Computed properties of ZnHgSTe (P4/mmm)

This crystal was built from PbSnSTe (Pmm2; itself made from PbS by substitution) by replacing Sn by Hg, then replacing Pb by Ge, then replacing Ge by Zn.

How was it computed?
We optimised the atoms and lattice with plane-wave PBEsol in our DFT code, keeping the symmetry. For comparison we relaxed it with the machine-learned potential MACE-MPA-0, r2SCAN (our DFT code) and PBE (VASP).

Computing times, on virtual CPUs of a shared Intel Xeon (Granite Rapids) server
Method | k-points | One run
PBEsol (our DFT code) | 9×6×9 | 29 s on 1 CPU
PBE (VASP) | 9×6×9 | not given
r2SCAN (our DFT code) | 9×6×9 | 46 s on 1 CPU
MACE-MPA-0 | n/a | under 1 s on 1 CPU
One run is the wall time to compute the 4-atom cell from scratch, at fixed geometry with those k-points, plus any analysis of its bands, orbitals and charges, which differs between methods.

A machine-learned potential finds that this structure, once disturbed, distorts and gains at least 359 meV per atom. The density of states is a broadened average over interpolated bands, and can be 20% or more from the value at the Fermi level itself. The formation energy's elemental references include the S8 molecule.

Where are the atoms?
data_ZnHgSTe
_symmetry_space_group_name_H-M 'P4/mmm'
_symmetry_Int_Tables_number 123
_cell_length_a 4.024
_cell_length_b 4.024
_cell_length_c 5.455
_cell_angle_alpha 90
_cell_angle_beta 90
_cell_angle_gamma 90
loop_
_atom_site_label
_atom_site_fract_x
_atom_site_fract_y
_atom_site_fract_z
S1 0 0 0.5
Hg1 0 0 0
Te1 0.5 0.5 0
Zn1 0.5 0.5 0.5

What does the calculation predict?
Formation energy (eV/atom): PBEsol gives −0.077, MACE-MPA-0 gives −0.035, r2SCAN gives −0.112
Volume per atom (Å³): PBEsol gives 22.09, MACE-MPA-0 gives 23.83, r2SCAN gives 22.81, PBE gives 23.49
Bulk modulus (GPa): PBEsol gives 72, MACE-MPA-0 gives 55
Density of states at E_F (states/eV per atom): PBEsol gives 0.32, r2SCAN gives 0.30, PBE gives 0.35
Shear modulus (GPa): PBEsol gives 28, MACE-MPA-0 gives 22
Highest phonon at Γ (cm⁻¹): PBEsol gives 229, MACE-MPA-0 gives 203

It has no band gap in PBEsol.

What is known of its stability?
At 0 K, PBEsol finds it unstable, with imaginary vibration at the zone centre (down to 145i cm⁻¹).